Relaxed structures: In4GaAsSb4

In In4GaAsSb4, every Sb atom was replaced by P or Bi. Each began in the structure of In4GaAsSb4, and the atoms and the lattice relaxed within its symmetry.

In4GaAsSb4 (R3m), relaxed in PBEsol:
{"group": "R3m", "cell": {"a": 4.492, "c": 55.111}, "sites": [["As", "3a", 0, 0, 0.1511], ["Ga", "3a", 0, 0, 0.5987], ["In", "3a", 0, 0, 0.1989], ["In", "3a", 0, 0, 0.4006], ["In", "3a", 0, 0, 0.8036], ["In", "3a", 0, 0, 0.9978], ["Sb", "3a", 0, 0, 0.3496], ["Sb", "3a", 0, 0, 0.5506], ["Sb", "3a", 0, 0, 0.7523], ["Sb", "3a", 0, 0, 0.9466]]}

In4GaAsP4 (R3m), relaxed in r2SCAN:
{"group": "R3m", "cell": {"a": 4.141, "c": 50.872}, "sites": [["As", "3a", 0, 0, 0.8481], ["Ga", "3a", 0, 0, 0.3996], ["In", "3a", 0, 0, 0.0022], ["In", "3a", 0, 0, 0.2009], ["In", "3a", 0, 0, 0.6015], ["In", "3a", 0, 0, 0.7964], ["P", "3a", 0, 0, 0.0526], ["P", "3a", 0, 0, 0.2509], ["P", "3a", 0, 0, 0.446], ["P", "3a", 0, 0, 0.6517]]}

In4GaAsP4 (R3m), relaxed in PBEsol:
{"group": "R3m", "cell": {"a": 4.123, "c": 50.656}, "sites": [["As", "3a", 0, 0, 0.1519], ["Ga", "3a", 0, 0, 0.6006], ["In", "3a", 0, 0, 0.2036], ["In", "3a", 0, 0, 0.3985], ["In", "3a", 0, 0, 0.799], ["In", "3a", 0, 0, 0.9978], ["P", "3a", 0, 0, 0.3483], ["P", "3a", 0, 0, 0.554], ["P", "3a", 0, 0, 0.749], ["P", "3a", 0, 0, 0.9474]]}

In4GaAsBi4 (R3m), relaxed in PBEsol:
{"group": "R3m", "cell": {"a": 4.603, "c": 56.662}, "sites": [["As", "3a", 0, 0, 0.8492], ["Bi", "3a", 0, 0, 0.0536], ["Bi", "3a", 0, 0, 0.2466], ["Bi", "3a", 0, 0, 0.4501], ["Bi", "3a", 0, 0, 0.6499], ["Ga", "3a", 0, 0, 0.4018], ["In", "3a", 0, 0, 0.0024], ["In", "3a", 0, 0, 0.1951], ["In", "3a", 0, 0, 0.5988], ["In", "3a", 0, 0, 0.8025]]}

In4GaAsBi4 (R3m), held on the lattice of In4GaAsSb4, relaxed in r2SCAN:
{"group": "R3m", "cell": {"a": 4.515, "c": 55.394}, "sites": [["As", "3a", 0, 0, 0.1506], ["Bi", "3a", 0, 0, 0.3501], ["Bi", "3a", 0, 0, 0.55], ["Bi", "3a", 0, 0, 0.7535], ["Bi", "3a", 0, 0, 0.9462], ["Ga", "3a", 0, 0, 0.5983], ["In", "3a", 0, 0, 0.1976], ["In", "3a", 0, 0, 0.4012], ["In", "3a", 0, 0, 0.805], ["In", "3a", 0, 0, 0.9976]]}

In4GaAsBi4 (R3m), held on the lattice of In4GaAsSb4, relaxed in PBEsol:
{"group": "R3m", "cell": {"a": 4.492, "c": 55.111}, "sites": [["As", "3a", 0, 0, 0.1504], ["Bi", "3a", 0, 0, 0.3501], ["Bi", "3a", 0, 0, 0.55], ["Bi", "3a", 0, 0, 0.7536], ["Bi", "3a", 0, 0, 0.9462], ["Ga", "3a", 0, 0, 0.5984], ["In", "3a", 0, 0, 0.1974], ["In", "3a", 0, 0, 0.4012], ["In", "3a", 0, 0, 0.8052], ["In", "3a", 0, 0, 0.9975]]}
